Relaxed structures: WMoSe3Te

A uniaxial stress strained WMoSe3Te along [1-100]. Positive strain is tensile. The atoms and the rest of the lattice relaxed, so that the only stress is the imposed one.

WMoSe3Te (P3m1), -1.5% uniaxial strain along [1-100], relaxed in PBE+D3(BJ) (VASP):
{"group": "Cm", "cell": {"a": 5.687, "b": 3.343, "c": 13.011, "beta": 90.02}, "sites": [["Mo", "2a", 0.3336, 0, 0.2536], ["Se", "2a", 0.1681, 0.5, 0.1259], ["Se", "2a", 0.1683, 0.5, 0.3816], ["Se", "2a", 0.3316, 0, 0.612], ["Te", "2a", 0.3319, 0, 0.8871], ["W", "2a", 0.1665, 0.5, 0.7397]]}

WMoSe3Te (P3m1), -3% uniaxial strain along [1-100], relaxed in PBE+D3(BJ) (VASP):
{"group": "Cm", "cell": {"a": 5.601, "b": 3.354, "c": 13.04, "beta": 90.01}, "sites": [["Mo", "2a", 0.334, 0, 0.2536], ["Se", "2a", 0.17, 0.5, 0.1257], ["Se", "2a", 0.17, 0.5, 0.3818], ["Se", "2a", 0.3297, 0, 0.6118], ["Te", "2a", 0.3301, 0, 0.8874], ["W", "2a", 0.1663, 0.5, 0.7397]]}

WMoSe3Te (P3m1), -4.5% uniaxial strain along [1-100], relaxed in PBE+D3(BJ) (VASP):
{"group": "Cm", "cell": {"a": 5.514, "b": 3.368, "c": 13.067, "beta": 90.02}, "sites": [["Mo", "2a", 0.3343, 0, 0.2536], ["Se", "2a", 0.1719, 0.5, 0.1255], ["Se", "2a", 0.172, 0.5, 0.382], ["Se", "2a", 0.3276, 0, 0.6115], ["Te", "2a", 0.3282, 0, 0.8877], ["W", "2a", 0.1661, 0.5, 0.7397]]}

WMoSe3Te (P3m1), -4.5% uniaxial strain along [1-100], other dimensions held, relaxed in PBE+D3(BJ) (VASP):
{"group": "Cm", "cell": {"a": 5.514, "b": 3.334, "c": 12.979, "beta": 90.0}, "sites": [["Mo", "2a", 0.3339, 0, 0.7463], ["Se", "2a", 0.1707, 0.5, 0.6167], ["Se", "2a", 0.1708, 0.5, 0.8756], ["Se", "2a", 0.3289, 0, 0.3899], ["Te", "2a", 0.3293, 0, 0.111], ["W", "2a", 0.1664, 0.5, 0.2604]]}
